Relaxed structures from a DFT study of Si on N's site in BN (P63/mmc)

They can include metastable forms and reference structures, such as a clean host or a free molecule. Learned potentials proposed many of the starting structures, and made any amorphous part.

A periodic cell (B48N47Si, charge +2, atomic moments summing to 0.5 μB), relaxed in r2SCAN+rVV10:
96
Lattice="3.7508 -6.4965 6.5286 -7.5016 0 6.5286 -5.001 -8.662 0" pbc="T T T"
N -6.264 -7.955 1.542
B -3.758 -9.405 1.554
N -3.757 -7.952 1.589
B -0.015 -2.898 1.592
N -2.515 -1.466 1.627
N -0.01 -1.458 1.554
B -1.265 -0.748 1.554
B -5.012 -7.28 1.672
B -2.498 -7.234 1.679
B -1.256 -5.061 1.688
N -1.259 -3.625 1.676
B -2.51 -2.905 1.714
N -2.506 -5.792 1.805
N -3.762 -3.639 1.85
B -3.73 -5.066 1.944
N -5.014 -5.845 2.2
Si -5.085 -6.656 4.103
B -6.474 -7.916 4.559
B -5.01 -10.017 4.703
N -6.3 -9.338 4.666
N -3.745 -9.283 4.729
B -3.592 -7.837 4.672
B -3.756 -12.218 4.839
N -4.999 -11.47 4.802
B -7.531 -10.085 4.845
N -2.509 -11.499 4.867
B -2.503 -10.051 4.867
N -8.794 -9.39 4.928
B 0.019 -5.736 4.937
N 1.252 -5.009 4.854
B -1.231 -3.552 4.907
N -2.499 -2.861 4.912
B -5.03 -1.451 4.927
N -1.243 -9.35 4.954
B -8.847 -7.958 5.02
B -1.192 -7.913 5.025
N -7.621 -7.227 5.028
N 0.034 -7.182 4.979
N -1.222 -4.996 5.002
B -6.248 -3.62 4.966
N -5.009 -2.904 4.975
N -2.418 -7.164 5.086
B -7.561 -5.799 5.094
N -6.21 -5.13 5.112
B -3.734 -3.575 5.056
B -2.441 -5.722 5.159
N -3.712 -5.011 5.318
B -4.956 -5.596 5.909
N -5.006 -5.769 7.528
B -5.003 -7.272 7.866
B -6.293 -5.042 7.941
N -3.759 -7.956 8.034
N -6.251 -7.949 8.005
B -3.719 -5.04 7.966
N -6.258 -3.623 8.049
N -10.008 -10.117 8.109
B -8.754 -9.397 8.143
B -6.254 -9.398 8.128
B -7.506 -7.234 8.074
B -2.504 -7.239 8.112
N -7.503 -5.785 8.072
N -2.514 -5.789 8.11
N -3.758 -3.622 8.107
B -5.006 -2.891 8.085
B -3.768 -13.734 8.188
N -6.258 -12.284 8.215
B -7.501 -11.556 8.18
B -5.012 -11.561 8.239
N -7.505 -10.114 8.17
N -5.005 -10.119 8.187
B -3.76 -9.402 8.187
N -1.263 -7.963 8.217
N -8.754 -7.95 8.156
B -0.011 -7.238 8.188
N -0.011 -5.792 8.197
B -1.256 -5.063 8.197
N -3.756 -12.29 8.308
B -1.259 -9.401 8.321
B -2.537 -11.56 8.442
N -2.509 -10.132 8.35
N -8.776 -13.692 11.415
B -8.77 -12.243 11.434
N -3.748 -9.409 11.437
B -3.757 -7.947 11.411
N -4.996 -7.209 11.396
N -2.521 -7.221 11.428
B -5.013 -5.755 11.396
B -7.545 -14.433 11.461
B -6.285 -12.268 11.546
N -7.517 -11.531 11.498
B -7.504 -10.088 11.491
B -5.015 -10.104 11.503
N -6.25 -9.371 11.487
B -6.237 -7.925 11.456
N -6.312 -13.71 11.556
N -5.021 -11.546 11.585

A periodic cell (B100N99Si, charge -1), relaxed in r2SCAN+rVV10:
200
Lattice="12.5026 0 0 6.2513 10.8276 0 0 0 13.0573" pbc="T T T"
N 1.276 0.708 1.224
N 11.229 0.708 1.222
N 12.503 2.916 1.222
B 2.498 1.433 1.403
B 10.005 1.434 1.399
B 11.263 3.612 1.4
B 13.743 3.612 1.398
B 7.51 10.113 1.401
B 17.497 10.113 1.395
N 3.754 0.721 1.541
N 8.749 0.721 1.532
B 12.503 1.444 1.467
N 2.495 2.884 1.478
N 10.008 2.884 1.479
N 11.252 5.056 1.535
N 13.753 5.056 1.53
N 6.252 9.39 1.474
N 8.755 9.383 1.541
N 16.251 9.382 1.524
B 4.999 1.442 1.623
B 7.504 1.442 1.619
N 4.999 2.887 1.639
N 7.505 2.887 1.64
B 3.741 3.604 1.595
B 8.762 3.604 1.599
N 3.749 5.051 1.63
N 8.754 5.051 1.64
B 10.005 5.774 1.621
B 12.503 5.775 1.572
B 15.001 5.774 1.608
N 5.002 7.221 1.627
N 7.501 7.221 1.637
N 12.503 7.219 1.645
N 15.003 7.219 1.64
B 8.753 7.943 1.622
B 13.753 7.941 1.647
B 16.253 7.943 1.606
B 6.252 7.951 1.592
N 13.753 9.384 1.643
B 10.002 10.106 1.581
B 15.003 10.106 1.568
N 6.252 0.722 1.656
B 6.252 3.608 1.661
N 6.252 5.053 1.669
B 5 5.776 1.654
B 7.503 5.776 1.66
N 10.003 7.219 1.657
B 11.253 7.941 1.656
N 11.253 9.384 1.653
B 12.503 10.106 1.655
Si 12.506 1.446 3.714
B 1.365 0.656 4.769
B 11.137 0.656 4.761
B 12.503 3.022 4.77
B 6.25 0.721 4.997
N 5.012 1.446 5.021
N 7.488 1.446 5.016
B 5.002 2.888 5.002
B 7.499 2.888 4.992
B 9.999 2.889 5.049
N 3.755 3.612 5.033
N 6.25 3.611 4.961
N 8.746 3.612 5.013
B 3.752 5.054 5.015
B 6.251 5.053 4.956
B 8.749 5.054 4.994
N 5.002 5.773 4.972
N 7.499 5.773 4.96
N 9.993 5.785 5.024
N 15.011 5.784 5.048
B 5 7.216 5.004
B 7.501 7.216 4.996
B 10.002 7.218 5.001
B 12.502 7.221 4.999
B 15.001 7.219 5.018
N 6.251 7.935 5.019
N 8.755 7.928 5.019
N 11.252 7.94 4.98
N 13.751 7.94 4.991
N 16.248 7.928 5.034
B 11.254 9.382 4.987
B 13.75 9.383 4.992
N 10.012 10.099 5.038
N 12.501 10.105 4.975
N 14.991 10.099 5.041
B 3.771 0.721 5.078
B 8.73 0.721 5.07
N 2.539 1.439 5.105
N 9.961 1.44 5.09
B 2.502 2.889 5.067
N 11.234 3.647 5.096
N 13.768 3.646 5.11
B 11.241 5.072 5.081
B 13.761 5.072 5.096
N 12.502 5.788 5.055
B 6.251 9.382 5.051
B 8.763 9.365 5.073
B 16.241 9.366 5.081
N 7.525 10.072 5.095
N 17.479 10.073 5.092
N 1.249 0.721 8.197
N 3.75 0.721 8.219
N 6.251 0.721 8.223
N 8.751 0.721 8.211
N 11.252 0.722 8.194
B 2.497 1.442 8.2
B 5 1.442 8.219
B 7.501 1.442 8.215
B 10.003 1.442 8.193
B 12.502 1.443 8.188
N 2.5 2.887 8.209
N 5 2.887 8.217
N 7.501 2.887 8.214
N 10.001 2.887 8.203
N 12.502 2.887 8.2
B 3.748 3.608 8.213
B 6.25 3.608 8.214
B 8.753 3.608 8.209
B 11.253 3.607 8.198
B 13.75 3.607 8.201
N 3.75 5.053 8.218
N 6.25 5.052 8.213
N 8.751 5.053 8.215
N 11.252 5.053 8.219
N 13.752 5.053 8.221
B 5 5.774 8.214
B 7.501 5.774 8.213
B 10.002 5.774 8.22
B 12.502 5.774 8.222
B 15.001 5.774 8.22
N 5 7.218 8.214
N 7.501 7.218 8.214
N 10.002 7.218 8.227
N 12.502 7.218 8.23
N 15.002 7.218 8.225
B 6.25 7.941 8.208
B 8.751 7.941 8.218
B 11.252 7.94 8.228
B 13.752 7.94 8.226
B 16.252 7.941 8.215
N 6.25 9.383 8.201
N 8.752 9.383 8.217
N 11.252 9.383 8.23
N 13.752 9.383 8.226
N 16.252 9.383 8.212
B 7.5 10.107 8.195
B 10.001 10.105 8.22
B 12.502 10.105 8.225
B 15.002 10.105 8.214
B 17.503 10.107 8.193
B 11.256 0.72 11.348
N 12.504 1.441 11.317
N 17.505 10.102 11.347
B 1.25 0.72 11.357
B 3.75 0.721 11.415
B 6.253 0.72 11.446
B 8.755 0.72 11.399
N 2.503 1.442 11.363
N 5.003 1.441 11.439
N 7.503 1.441 11.43
N 10.002 1.442 11.351
B 2.501 2.885 11.376
B 5.002 2.885 11.433
B 7.503 2.885 11.432
B 10.003 2.885 11.375
B 12.504 2.882 11.356
N 3.753 3.607 11.411
N 6.253 3.607 11.445
N 8.752 3.607 11.415
N 11.252 3.607 11.361
N 13.755 3.607 11.358
B 3.751 5.05 11.425
B 11.253 5.048 11.412
B 13.754 5.048 11.402
B 6.252 5.05 11.444
B 8.752 5.05 11.435
N 5.001 5.772 11.437
N 7.501 5.772 11.445
N 10.002 5.772 11.439
N 12.503 5.772 11.424
N 15.004 5.772 11.424
B 5.003 7.216 11.421
B 7.502 7.216 11.431
B 15.004 7.215 11.434
N 6.252 7.937 11.405
N 8.752 7.938 11.438
N 13.754 7.937 11.45
N 16.254 7.937 11.417
B 6.253 9.382 11.369
B 8.752 9.383 11.413
B 13.755 9.382 11.445
B 16.257 9.382 11.392
N 7.503 10.101 11.359
N 10.003 10.104 11.434
N 15.005 10.103 11.41
B 10.002 7.216 11.452
B 12.503 7.215 11.451
N 11.253 7.938 11.464
B 11.253 9.382 11.458
N 12.504 10.103 11.459

A periodic cell (B100N99Si, charge +1), relaxed in r2SCAN+rVV10:
200
Lattice="12.5026 0 0 6.2513 10.8276 0 0 0 13.0573" pbc="T T T"
N 1.265 0.715 1.22
N 11.234 0.715 1.217
B 12.5 1.383 1.306
B 7.51 10.088 1.321
B 17.492 10.088 1.321
B 2.512 1.437 1.438
B 9.988 1.437 1.436
N 6.25 9.385 1.375
N 3.751 0.721 1.522
N 8.748 0.722 1.521
B 6.25 7.942 1.521
N 8.755 9.38 1.465
N 16.247 9.381 1.469
B 10.006 10.101 1.526
B 14.996 10.102 1.529
N 6.25 0.725 1.628
B 5.002 1.447 1.603
B 7.498 1.448 1.603
N 2.499 2.876 1.613
N 5 2.891 1.633
N 7.5 2.892 1.631
N 10.002 2.877 1.61
B 3.757 3.613 1.646
B 6.25 3.617 1.647
B 8.743 3.613 1.643
B 5.001 5.781 1.649
B 7.499 5.781 1.647
N 4.999 7.224 1.593
N 7.501 7.223 1.59
B 8.754 7.938 1.572
B 16.249 7.938 1.577
N 11.252 9.381 1.622
N 13.75 9.381 1.624
B 12.501 10.107 1.627
N 3.748 5.053 1.687
N 6.25 5.06 1.657
N 8.752 5.053 1.683
B 9.999 5.77 1.708
B 15.004 5.771 1.712
N 10.004 7.212 1.664
N 12.501 7.205 1.73
N 14.999 7.213 1.67
B 11.252 7.936 1.672
B 13.75 7.937 1.674
B 11.222 3.594 1.764
B 13.782 3.595 1.764
N 11.255 5.026 1.784
N 13.748 5.027 1.786
B 12.501 5.765 1.78
N 12.503 2.783 1.899
Si 12.511 1.674 3.603
B 11.045 0.668 4.336
B 1.471 0.671 4.352
B 6.255 9.398 4.64
N 7.54 10.096 4.613
N 17.473 10.095 4.609
N 9.948 1.445 4.815
N 6.254 7.959 4.808
B 8.717 0.713 4.941
N 2.558 1.444 4.856
B 12.507 3.083 4.891
B 6.254 5.056 4.944
N 7.499 5.782 4.938
B 5.008 7.227 4.9
B 7.501 7.226 4.892
N 8.754 7.94 4.924
N 16.259 7.941 4.936
B 8.77 9.372 4.856
B 16.242 9.373 4.854
N 10.016 10.098 4.932
N 14.995 10.099 4.92
B 3.791 0.712 4.971
B 6.254 0.713 4.997
N 5.02 1.442 5.013
N 7.488 1.443 4.99
B 2.523 2.895 5
B 5.013 2.885 4.996
B 7.496 2.885 4.977
B 9.985 2.895 4.968
N 3.763 3.613 5.024
N 6.254 3.612 4.957
N 8.745 3.614 4.994
B 3.763 5.062 5.029
B 8.745 5.061 5.007
N 5.008 5.782 4.951
B 10.001 7.227 5.002
B 15.011 7.228 5.016
N 11.255 7.938 4.995
N 13.757 7.939 5.004
B 11.261 9.376 4.971
B 13.751 9.377 4.971
N 12.505 10.099 4.975
N 11.226 3.654 5.132
N 9.99 5.792 5.059
N 12.504 5.79 5.147
N 15.022 5.793 5.081
B 12.506 7.226 5.053
N 13.784 3.656 5.15
B 11.236 5.094 5.159
B 13.774 5.096 5.174
N 1.251 0.726 8.142
N 11.254 0.726 8.136
B 6.252 7.944 8.146
N 6.252 9.388 8.117
N 8.753 9.388 8.147
N 16.254 9.387 8.145
B 7.502 10.11 8.131
B 17.504 10.11 8.128
N 3.752 0.726 8.173
N 6.252 0.726 8.191
N 8.753 0.725 8.162
B 2.501 1.447 8.171
B 5.002 1.447 8.191
B 7.502 1.447 8.185
B 10.003 1.447 8.161
B 12.503 1.447 8.161
N 2.501 2.891 8.2
N 5.002 2.891 8.2
N 7.503 2.891 8.192
N 10.003 2.891 8.186
N 12.504 2.891 8.208
B 3.752 3.613 8.209
B 6.252 3.613 8.198
B 8.752 3.613 8.197
B 11.253 3.612 8.211
B 13.753 3.613 8.22
N 3.752 5.057 8.213
N 6.252 5.057 8.19
N 8.753 5.057 8.201
N 11.253 5.057 8.234
N 13.754 5.057 8.242
B 5.002 5.779 8.191
B 7.502 5.779 8.185
B 10.002 5.779 8.216
B 12.503 5.779 8.244
B 15.005 5.779 8.226
N 5.002 7.222 8.164
N 7.502 7.222 8.16
N 10.003 7.223 8.203
N 12.503 7.223 8.235
N 15.004 7.223 8.209
B 8.752 7.944 8.17
B 11.253 7.944 8.213
B 13.754 7.944 8.215
B 16.255 7.944 8.173
N 11.253 9.388 8.194
N 13.754 9.387 8.193
B 10.003 10.109 8.172
B 12.503 10.109 8.195
B 15.004 10.109 8.167
B 1.249 0.717 11.342
B 11.246 0.716 11.34
B 6.249 9.379 11.34
N 7.5 10.101 11.335
N 17.5 10.101 11.334
B 3.749 0.718 11.388
B 6.248 0.718 11.421
B 8.747 0.717 11.387
N 2.497 1.44 11.373
N 4.997 1.439 11.421
N 7.498 1.439 11.417
N 9.998 1.44 11.367
N 12.499 1.439 11.356
B 2.499 2.883 11.414
B 4.999 2.884 11.429
B 7.498 2.883 11.425
B 9.998 2.883 11.404
B 12.5 2.883 11.398
N 3.747 3.605 11.443
N 6.249 3.605 11.438
N 8.749 3.604 11.434
N 11.25 3.603 11.439
N 13.749 3.603 11.447
B 3.747 5.049 11.448
B 6.247 5.049 11.435
B 8.748 5.049 11.442
N 4.997 5.771 11.439
N 7.498 5.77 11.437
B 4.997 7.214 11.407
B 7.497 7.214 11.404
B 9.998 7.214 11.44
B 14.999 7.214 11.446
N 6.247 7.937 11.38
N 8.748 7.935 11.409
N 16.249 7.936 11.412
B 8.75 9.379 11.376
B 11.249 9.379 11.428
B 13.749 9.38 11.429
B 16.249 9.378 11.374
N 9.999 10.102 11.398
N 12.499 10.101 11.436
N 15 10.101 11.397
B 11.249 5.049 11.459
B 13.749 5.049 11.465
N 9.999 5.769 11.46
N 12.499 5.77 11.481
N 14.998 5.77 11.468
B 12.498 7.215 11.466
N 11.248 7.936 11.456
N 13.748 7.936 11.459

A periodic cell (B100N99Si, charge +3), relaxed in r2SCAN+rVV10:
200
Lattice="12.5026 0 0 6.2513 10.8276 0 0 0 13.0573" pbc="T T T"
B 17.496 10.082 1.44
N 11.247 0.719 1.452
B 6.249 7.928 1.53
N 6.249 9.377 1.469
N 8.752 9.377 1.55
N 16.249 9.376 1.504
B 7.503 10.081 1.491
N 1.248 0.717 1.553
N 3.748 0.717 1.647
N 8.751 0.717 1.589
B 7.495 1.44 1.637
B 9.986 1.434 1.579
B 12.496 1.373 1.599
N 6.249 5.05 1.646
B 5.001 5.772 1.636
B 7.496 5.772 1.629
N 4.998 7.213 1.577
N 7.501 7.214 1.582
N 10.003 7.207 1.65
B 8.751 7.93 1.581
B 16.249 7.93 1.571
N 11.251 9.375 1.635
N 13.751 9.375 1.62
B 10.003 10.096 1.6
B 12.501 10.099 1.635
B 14.998 10.095 1.558
N 6.25 0.717 1.655
B 2.512 1.434 1.664
B 5.003 1.44 1.666
N 4.999 2.884 1.688
N 7.499 2.883 1.66
N 10 2.877 1.735
B 3.761 3.609 1.724
B 6.248 3.609 1.661
B 8.736 3.61 1.682
N 3.748 5.047 1.707
N 8.751 5.047 1.686
B 9.993 5.77 1.705
B 15.008 5.769 1.728
N 12.501 7.201 1.717
N 14.999 7.206 1.655
B 11.251 7.932 1.659
B 13.752 7.932 1.658
N 2.498 2.876 1.798
N 11.251 5.03 1.838
B 12.502 5.77 1.809
B 11.203 3.611 1.896
B 13.796 3.611 1.94
N 13.749 5.031 1.859
N 12.493 2.813 2.211
Si 12.37 2.049 3.928
B 11.022 0.75 4.462
B 6.233 9.463 4.618
N 17.45 10.159 4.574
B 1.372 0.825 4.655
N 6.254 8.014 4.745
N 7.496 10.209 4.659
B 5.01 7.271 4.822
B 7.502 7.27 4.819
N 8.756 7.979 4.832
N 16.251 7.973 4.836
B 8.745 9.432 4.812
B 16.222 9.407 4.798
B 6.269 5.093 4.929
B 11.28 5.068 4.929
N 5.025 5.825 4.902
N 7.518 5.817 4.902
N 10.028 5.762 4.899
N 12.517 5.776 4.948
N 15.025 5.802 4.933
B 10.005 7.237 4.873
B 12.5 7.239 4.906
B 15.008 7.248 4.888
N 13.746 7.949 4.902
N 11.249 7.95 4.893
B 11.243 9.399 4.925
B 13.726 9.39 4.933
N 9.996 10.136 4.917
N 14.969 10.111 4.93
B 3.781 0.745 5.015
B 6.232 0.736 5.014
B 8.676 0.71 5.039
N 9.913 1.438 5.022
N 5.004 1.476 5.029
B 5.026 2.92 5.015
B 7.495 2.903 5.031
N 6.268 3.646 4.979
B 3.788 5.101 4.973
B 8.754 5.077 4.957
B 13.792 5.107 5.034
N 12.484 10.121 4.968
N 2.542 1.5 5.056
N 7.467 1.461 5.057
B 9.955 2.864 5.115
N 11.345 3.5 5.099
N 8.762 3.629 5.061
N 3.781 3.657 5.058
B 2.563 2.941 5.189
N 13.793 3.662 5.336
B 12.554 3.271 5.98
N 12.507 2.92 7.485
B 12.503 1.385 7.832
N 1.245 0.724 7.989
N 11.257 0.723 7.96
B 11.199 3.636 7.957
B 13.808 3.637 7.997
B 2.506 1.432 8.1
B 9.995 1.431 8.055
N 2.495 2.882 8.131
N 10.006 2.885 8.065
N 11.252 5.045 8.095
N 13.751 5.045 8.15
N 6.25 9.379 8.086
N 8.748 9.381 8.146
N 16.257 9.381 8.137
B 7.499 10.091 8.086
B 17.505 10.091 8.074
N 3.745 0.719 8.179
N 6.252 0.717 8.23
N 8.758 0.719 8.15
B 5.002 1.438 8.234
B 7.5 1.438 8.215
N 7.504 2.882 8.227
B 3.761 3.61 8.235
B 6.251 3.606 8.25
B 8.74 3.61 8.191
N 3.751 5.048 8.233
N 6.252 5.047 8.226
N 8.752 5.048 8.196
B 5.005 5.772 8.223
B 7.497 5.772 8.21
B 9.989 5.779 8.181
B 12.503 5.782 8.15
B 15.014 5.778 8.223
N 5.002 7.214 8.18
N 7.501 7.213 8.175
N 10.001 7.214 8.192
N 12.502 7.211 8.19
N 15.004 7.214 8.21
B 6.251 7.931 8.153
B 8.747 7.936 8.178
B 11.249 7.938 8.199
B 13.756 7.938 8.206
B 16.257 7.935 8.184
N 11.251 9.379 8.199
N 13.755 9.379 8.197
B 10 10.098 8.18
B 12.503 10.1 8.214
B 15.005 10.097 8.167
N 4.999 2.882 8.253
B 1.251 0.726 11.402
B 3.752 0.727 11.44
B 6.25 0.726 11.448
B 8.748 0.726 11.415
B 11.248 0.726 11.388
N 2.499 1.45 11.434
N 7.5 1.45 11.441
N 12.501 1.45 11.4
N 10 1.451 11.402
B 9.997 2.894 11.43
B 12.502 2.894 11.436
N 8.749 3.616 11.446
N 11.251 3.614 11.444
B 8.75 5.061 11.448
N 7.5 5.78 11.442
B 4.999 7.224 11.421
B 7.501 7.224 11.419
B 10 7.225 11.441
B 15.001 7.226 11.445
N 6.25 7.945 11.399
N 8.751 7.947 11.42
N 11.25 7.946 11.449
N 13.75 7.946 11.449
N 16.252 7.946 11.417
B 6.25 9.387 11.38
B 8.751 9.389 11.411
B 11.25 9.39 11.443
B 13.75 9.39 11.435
B 16.25 9.389 11.396
N 7.499 10.112 11.387
N 10 10.112 11.43
N 12.5 10.111 11.445
N 15.001 10.111 11.411
N 17.502 10.112 11.372
N 5 1.449 11.458
B 2.502 2.893 11.459
B 5.001 2.892 11.465
B 7.498 2.893 11.451
N 3.749 3.615 11.47
N 6.249 3.615 11.463
N 13.751 3.614 11.463
B 3.749 5.06 11.464
B 6.25 5.059 11.453
B 11.251 5.061 11.457
B 13.753 5.061 11.469
N 4.998 5.78 11.45
N 10.002 5.78 11.45
N 12.501 5.78 11.466
N 15.001 5.782 11.465
B 12.5 7.226 11.458

A periodic cell (B100N99Si, atomic moments summing to 0.5 μB), relaxed in r2SCAN+rVV10:
200
Lattice="12.5026 0 0 6.2513 10.8276 0 0 0 13.0573" pbc="T T T"
N 11.241 0.714 1.25
B 12.502 1.442 1.248
N 1.262 0.714 1.257
N 12.503 2.9 1.253
B 2.506 1.442 1.421
B 9.997 1.441 1.413
B 11.251 3.614 1.414
B 13.754 3.614 1.418
B 7.506 10.101 1.419
B 17.5 10.101 1.414
N 2.498 2.885 1.481
N 10.005 2.885 1.475
N 6.252 9.386 1.477
N 3.749 0.722 1.56
N 8.754 0.722 1.552
B 5 1.443 1.63
B 7.503 1.443 1.627
N 4.999 2.887 1.644
N 7.504 2.887 1.641
B 3.749 3.608 1.599
B 8.754 3.608 1.596
N 3.749 5.051 1.641
N 8.753 5.051 1.639
N 11.253 5.051 1.552
N 13.752 5.051 1.554
B 10.003 5.774 1.625
B 12.502 5.774 1.587
B 15.003 5.774 1.623
N 5.002 7.22 1.637
N 7.501 7.22 1.642
B 6.251 7.942 1.596
B 8.752 7.941 1.629
B 16.253 7.94 1.62
N 8.751 9.385 1.558
N 16.255 9.385 1.55
B 10.002 10.105 1.592
B 15.003 10.105 1.585
N 6.252 0.722 1.661
B 6.252 3.609 1.662
N 6.251 5.053 1.672
B 5.001 5.774 1.66
B 7.502 5.774 1.661
N 10.002 7.218 1.66
N 12.503 7.216 1.655
N 15.004 7.218 1.656
B 11.252 7.94 1.661
B 13.753 7.94 1.658
N 11.252 9.384 1.659
N 13.754 9.384 1.654
B 12.503 10.106 1.661
Si 12.516 1.462 3.719
B 1.421 0.638 4.675
B 11.092 0.635 4.65
B 12.509 3.091 4.681
B 6.255 0.727 4.999
B 8.722 0.725 5.037
N 2.553 1.446 5.028
N 9.956 1.446 4.985
N 5.02 1.453 5.019
N 7.489 1.455 5.002
B 2.511 2.9 5.011
B 5.009 2.896 4.997
B 7.501 2.897 4.975
B 9.998 2.9 4.969
N 3.759 3.62 5.02
N 6.254 3.62 4.955
N 8.75 3.62 4.976
N 11.235 3.664 5.009
N 13.776 3.663 5.037
B 3.757 5.064 5.023
B 6.254 5.061 4.956
B 8.752 5.064 4.98
N 5.006 5.782 4.982
N 7.502 5.782 4.951
N 9.995 5.795 5.017
B 5.003 7.223 5.007
B 7.506 7.223 4.981
B 10.008 7.227 5.002
B 12.506 7.234 5.018
B 15.004 7.229 5.045
N 6.255 7.943 4.991
N 8.762 7.933 5.004
N 11.257 7.949 4.988
N 13.755 7.949 5.017
N 16.251 7.934 5.05
B 6.255 9.385 4.972
B 8.777 9.365 5.042
B 11.262 9.388 4.994
B 13.75 9.389 5.007
N 7.535 10.073 4.998
N 10.02 10.105 5.028
N 12.506 10.113 4.983
N 14.992 10.106 5.035
N 17.477 10.074 4.988
B 3.788 0.724 5.058
B 11.243 5.093 5.062
B 13.767 5.093 5.09
N 12.505 5.8 5.062
N 15.016 5.795 5.067
B 16.235 9.367 5.057
N 1.25 0.722 8.173
N 3.751 0.722 8.201
N 6.251 0.722 8.213
N 8.751 0.722 8.192
N 11.252 0.722 8.168
B 2.499 1.443 8.183
B 5 1.443 8.208
B 7.501 1.443 8.202
B 10.003 1.443 8.172
B 12.502 1.444 8.167
N 2.5 2.887 8.192
N 5.001 2.887 8.209
N 7.501 2.887 8.199
N 10.002 2.887 8.176
N 12.502 2.887 8.178
B 3.75 3.609 8.206
B 6.251 3.609 8.206
B 8.752 3.609 8.192
B 11.253 3.608 8.18
B 13.751 3.608 8.189
N 3.75 5.053 8.216
N 6.251 5.053 8.206
N 8.752 5.053 8.199
N 11.252 5.053 8.202
N 13.752 5.053 8.212
B 5 5.775 8.211
B 7.501 5.775 8.202
B 10.002 5.775 8.206
B 12.502 5.775 8.215
B 15.002 5.775 8.219
N 5.001 7.218 8.207
N 7.501 7.218 8.199
N 10.002 7.218 8.213
N 12.502 7.219 8.228
N 15.002 7.219 8.225
B 6.251 7.941 8.194
B 8.752 7.941 8.203
B 11.252 7.94 8.221
B 13.752 7.94 8.226
B 16.253 7.941 8.21
N 6.251 9.384 8.176
N 8.752 9.384 8.195
N 11.252 9.384 8.22
N 13.752 9.384 8.222
N 16.253 9.384 8.196
B 7.501 10.107 8.174
B 10.002 10.105 8.206
B 12.502 10.105 8.219
B 15.003 10.106 8.204
B 17.503 10.107 8.175
B 1.254 0.726 11.337
B 11.255 0.726 11.329
N 10.004 1.449 11.349
N 12.506 1.448 11.314
B 12.505 2.892 11.336
N 17.506 10.11 11.346
B 3.753 0.727 11.408
B 6.254 0.727 11.441
B 8.755 0.727 11.395
N 2.504 1.449 11.361
N 5.003 1.448 11.435
N 7.505 1.448 11.427
B 2.503 2.892 11.371
B 5.003 2.892 11.428
B 7.504 2.892 11.425
B 10.004 2.893 11.366
N 3.752 3.614 11.412
N 6.254 3.614 11.441
N 8.754 3.614 11.41
N 11.254 3.614 11.355
N 13.755 3.614 11.357
B 3.752 5.057 11.424
B 6.253 5.058 11.439
B 8.753 5.058 11.427
B 11.254 5.057 11.403
B 13.754 5.057 11.399
N 5.002 5.78 11.438
N 7.503 5.78 11.441
N 10.004 5.779 11.432
N 12.504 5.779 11.42
N 15.004 5.779 11.427
B 5.003 7.223 11.42
B 7.503 7.223 11.426
B 10.003 7.223 11.443
B 12.504 7.223 11.446
B 15.005 7.223 11.434
N 6.253 7.946 11.406
N 8.753 7.946 11.434
N 13.755 7.945 11.45
N 16.255 7.945 11.421
B 6.254 9.389 11.365
B 8.755 9.389 11.405
B 13.756 9.389 11.442
B 16.257 9.388 11.39
N 7.505 10.109 11.356
N 10.005 10.111 11.428
N 15.006 10.11 11.411
N 11.254 7.945 11.458
B 11.255 9.389 11.451
N 12.506 10.111 11.456
